Relaxed structures: HfSiO4

In HfSiO4, every Hf atom was replaced by C, Ti, Zr or Sn. Each began in the structure of HfSiO4, and the atoms and the lattice relaxed within its symmetry.

TiSiO4 (F-43m), held on the lattice of HfSiO4, relaxed in PBEsol (VASP):
{"group": "F-43m", "cell": {"a": 8.2}, "sites": [["O", "16e", 0.1315, 0.1315, 0.6315], ["Si", "4d", 0.25, 0.25, 0.75], ["Ti", "4b", 0, 0, 0.5]]}
